Relaxed structures: TaWC

The amount of Nb in TaWC was varied, by putting it in place of one Ta atom (site 2 of 2) in cells of 48 and 12 atoms. In each cell the atoms and the lattice relaxed.

TaWC (P-3m1), relaxed in WC (GPAW):
{"group": "P-3m1", "cell": {"a": 3.074, "c": 19.091}, "sites": [["C", "1a", 0, 0, 0], ["C", "1b", 0, 0, 0.5], ["C", "2c", 0, 0, 0.2416], ["Ta", "2d", "1/3", "2/3", 0.4345], ["Ta", "2d", "1/3", "2/3", 0.6938], ["W", "2d", "1/3", "2/3", 0.18], ["W", "2d", "1/3", "2/3", 0.9391]]}

TaWC (P-3m1), relaxed in r2SCAN+SOC (our DFT code):
{"group": "P-3m1", "cell": {"a": 3.083, "c": 19.116}, "sites": [["C", "1a", 0, 0, 0], ["C", "1b", 0, 0, 0.5], ["C", "2c", 0, 0, 0.2416], ["Ta", "2d", "1/3", "2/3", 0.4344], ["Ta", "2d", "1/3", "2/3", 0.6938], ["W", "2d", "1/3", "2/3", 0.1798], ["W", "2d", "1/3", "2/3", 0.9392]]}

TaWC (P-3m1), relaxed in HSE06 (our DFT code):
{"group": "P-3m1", "cell": {"a": 3.077, "c": 19.074}, "sites": [["C", "1a", 0, 0, 0], ["C", "1b", 0, 0, 0.5], ["C", "2c", 0, 0, 0.2409], ["Ta", "2d", "1/3", "2/3", 0.4345], ["Ta", "2d", "1/3", "2/3", 0.6948], ["W", "2d", "1/3", "2/3", 0.1797], ["W", "2d", "1/3", "2/3", 0.9396]]}

Nb substituting for Ta (site 2 of 2) in TaWC (P-3m1), 6.25% Nb, relaxed in r2SCAN (our DFT code):
{"group": "P3m1", "cell": {"a": 6.168, "c": 19.137}, "sites": [["C", "1b", "1/3", "2/3", 0.2414], ["C", "1b", "1/3", "2/3", 0.5], ["C", "1b", "1/3", "2/3", 0.7585], ["C", "1b", "1/3", "2/3", 0], ["C", "3d", "1/3", "1/6", 0], ["C", "3d", 0.3333, 0.1667, 0.7585], ["C", "3d", 0.3337, 0.1668, 0.2415], ["C", "3d", 0.3348, 0.1674, 0.5003], ["Nb", "1a", 0, 0, 0.4345], ["Ta", "1a", 0, 0, 0.6939], ["Ta", "1c", "2/3", "1/3", 0.3062], ["Ta", "1c", "2/3", "1/3", 0.566], ["Ta", "3d", 0, 0.5, 0.694], ["Ta", "3d", 0.1666, 0.3331, 0.5655], ["Ta", "3d", 0.1668, 0.3336, 0.3059], ["Ta", "3d", 0.5001, 0.0002, 0.4345], ["W", "1a", 0, 0, 0.1797], ["W", "1a", 0, 0, 0.9392], ["W", "1c", "2/3", "1/3", 0.0607], ["W", "1c", "2/3", "1/3", 0.8202], ["W", "3d", 0.1666, 0.3333, 0.8202], ["W", "3d", 0.1666, 0.3333, 0.0607], ["W", "3d", 0.5, 0, 0.9392], ["W", "3d", 0.5001, 0.0002, 0.1797]]}

Nb substituting for Ta (site 2 of 2) in TaWC (P-3m1), 6.25% Nb, relaxed in PBEsol (our DFT code):
{"group": "P3m1", "cell": {"a": 6.139, "c": 19.069}, "sites": [["C", "1b", "1/3", "2/3", 0.2416], ["C", "1b", "1/3", "2/3", 0.5], ["C", "1b", "1/3", "2/3", 0.7583], ["C", "1b", "1/3", "2/3", 0], ["C", "3d", 0.3333, "1/6", 0], ["C", "3d", 0.3333, 0.1667, 0.7583], ["C", "3d", 0.3336, 0.1668, 0.2417], ["C", "3d", 0.3345, 0.1672, 0.5003], ["Nb", "1a", 0, 0, 0.4348], ["Ta", "1a", 0, 0, 0.6939], ["Ta", "1c", "2/3", "1/3", 0.3063], ["Ta", "1c", "2/3", "1/3", 0.5658], ["Ta", "3d", 0, 0.5, 0.6939], ["Ta", "3d", 0.1666, 0.3331, 0.5653], ["Ta", "3d", 0.1667, 0.3335, 0.306], ["Ta", "3d", 0.5001, 0.0002, 0.4347], ["W", "1a", 0, 0, 0.1801], ["W", "1a", 0, 0, 0.9391], ["W", "1c", "2/3", "1/3", 0.0608], ["W", "1c", "2/3", "1/3", 0.8199], ["W", "3d", 0.1666, 0.3333, 0.8199], ["W", "3d", 0.1667, 0.3333, 0.0608], ["W", "3d", 0.5, 0, 0.9391], ["W", "3d", 0.5001, 0.0002, 0.18]]}

Nb substituting for Ta (site 2 of 2) in TaWC (P-3m1), 6.25% Nb, relaxed in r2SCAN+SOC (our DFT code):
{"group": "P3m1", "cell": {"a": 6.167, "c": 19.12}, "sites": [["C", "1b", "1/3", "2/3", 0.2415], ["C", "1b", "1/3", "2/3", 0.5], ["C", "1b", "1/3", "2/3", 0.7584], ["C", "1b", "1/3", "2/3", 0], ["C", "3d", 0.3333, 0.1667, 0.7584], ["C", "3d", 0.3333, 0.1667, 0], ["C", "3d", 0.3337, 0.1668, 0.2415], ["C", "3d", 0.3347, 0.1674, 0.5004], ["Nb", "1a", 0, 0, 0.4345], ["Ta", "1a", 0, 0, 0.6939], ["Ta", "1c", "2/3", "1/3", 0.3062], ["Ta", "1c", "2/3", "1/3", 0.566], ["Ta", "3d", 0, 0.5, 0.6939], ["Ta", "3d", 0.1666, 0.3331, 0.5656], ["Ta", "3d", 0.1668, 0.3336, 0.3059], ["Ta", "3d", 0.5001, 0.0002, 0.4345], ["W", "1a", 0, 0, 0.1798], ["W", "1a", 0, 0, 0.9392], ["W", "1c", "2/3", "1/3", 0.0607], ["W", "1c", "2/3", "1/3", 0.8202], ["W", "3d", 0.1666, 0.3333, 0.8202], ["W", "3d", 0.1666, 0.3333, 0.0607], ["W", "3d", 0.5, 0, 0.9392], ["W", "3d", 0.5001, 0.0002, 0.1797]]}

Nb substituting for Ta (site 2 of 2) in TaWC (P-3m1), 6.25% Nb, relaxed in HSE06 (our DFT code):
{"group": "P3m1", "cell": {"a": 6.151, "c": 19.095}, "sites": [["C", "1b", "1/3", "2/3", 0.241], ["C", "1b", "1/3", "2/3", 0.5], ["C", "1b", "1/3", "2/3", 0.759], ["C", "1b", "1/3", "2/3", 0], ["C", "3d", 0.3334, 0.1667, 0], ["C", "3d", 0.3334, 0.1667, 0.759], ["C", "3d", 0.3336, 0.1668, 0.241], ["C", "3d", 0.3343, 0.1671, 0.5002], ["Nb", "1a", 0, 0, 0.4349], ["Ta", "1a", 0, 0, 0.6947], ["Ta", "1c", "2/3", "1/3", 0.3054], ["Ta", "1c", "2/3", "1/3", 0.5657], ["Ta", "3d", 0, 0.5, 0.6947], ["Ta", "3d", 0.1666, 0.3331, 0.5653], ["Ta", "3d", 0.1667, 0.3335, 0.3052], ["Ta", "3d", 0.5001, 0.0002, 0.4347], ["W", "1a", 0, 0, 0.1798], ["W", "1a", 0, 0, 0.9396], ["W", "1c", "2/3", "1/3", 0.0603], ["W", "1c", "2/3", "1/3", 0.8202], ["W", "3d", 0, 0.5, 0.9396], ["W", "3d", 0.1666, 0.3333, 0.8202], ["W", "3d", 0.1666, 0.3333, 0.0603], ["W", "3d", 0.5001, 0.0001, 0.1797]]}

Nb substituting for Ta (site 2 of 2) in TaWC (P-3m1), 25% Nb, relaxed in r2SCAN (our DFT code):
12
Lattice="1.5431 -2.6727 0 1.5431 2.6727 0 0 0 19.1495" pbc="T T T"
W 1.543 -0.891 1.157
W 1.543 0.891 3.435
C 0 0 4.616
Ta 1.543 -0.891 5.848
Nb 1.543 0.891 8.326
C 0 0 9.595
Ta 1.543 -0.891 10.837
Ta 1.543 0.891 13.293
C 0 0 14.527
W 1.543 -0.891 15.708
W 1.543 0.891 17.983
C 0 0 19.146

Nb substituting for Ta (site 2 of 2) in TaWC (P-3m1), 25% Nb, relaxed in PBEsol (our DFT code):
12
Lattice="1.5353 -2.6592 0 1.5353 2.6592 0 0 0 19.0776" pbc="T T T"
W 1.535 -0.886 1.155
W 1.535 0.886 3.43
C 0 0 4.605
Ta 1.535 -0.886 5.831
Nb 1.535 0.886 8.3
C 0 0 9.553
Ta 1.535 -0.886 10.79
Ta 1.535 0.886 13.24
C 0 0 14.468
W 1.535 -0.886 15.644
W 1.535 0.886 17.914
C 0 0 19.075

Nb substituting for Ta (site 2 of 2) in TaWC (P-3m1), 25% Nb, relaxed in WC (GPAW):
12
Lattice="1.5377 -2.6633 0 1.5377 2.6633 0 0 0 19.096" pbc="T T T"
W 1.538 -0.888 1.158
W 1.538 0.888 3.434
C 0 0 4.609
Ta 1.538 -0.888 5.842
Nb 1.538 0.888 8.308
C 0 0 9.556
Ta 1.538 -0.888 10.799
Ta 1.538 0.888 13.25
C 0 0 14.483
W 1.538 -0.888 15.659
W 1.538 0.888 17.931
C 0 0 19.094

Nb substituting for Ta (site 2 of 2) in TaWC (P-3m1), 25% Nb, relaxed in r2SCAN+SOC (our DFT code):
12
Lattice="1.5429 -2.6723 0 1.5429 2.6723 0 0 0 19.1341" pbc="T T T"
W 1.543 -0.891 1.155
W 1.543 0.891 3.433
C 0 0 4.613
Ta 1.543 -0.891 5.843
Nb 1.543 0.891 8.319
C 0 0 9.588
Ta 1.543 -0.891 10.829
Ta 1.543 0.891 13.282
C 0 0 14.515
W 1.543 -0.891 15.695
W 1.543 0.891 17.969
C 0 0 19.13

Nb substituting for Ta (site 2 of 2) in TaWC (P-3m1), 25% Nb, relaxed in HSE06 (our DFT code):
12
Lattice="1.5389 -2.6655 0 1.5389 2.6655 0 0 0 19.0836" pbc="T T T"
W 1.539 -0.889 1.148
W 1.539 0.889 3.426
C 0 0 4.591
Ta 1.539 -0.889 5.817
Nb 1.539 0.889 8.301
C 0 0 9.553
Ta 1.539 -0.889 10.792
Ta 1.539 0.889 13.261
C 0 0 14.489
W 1.539 -0.889 15.654
W 1.539 0.889 17.928
C 0 0 19.081
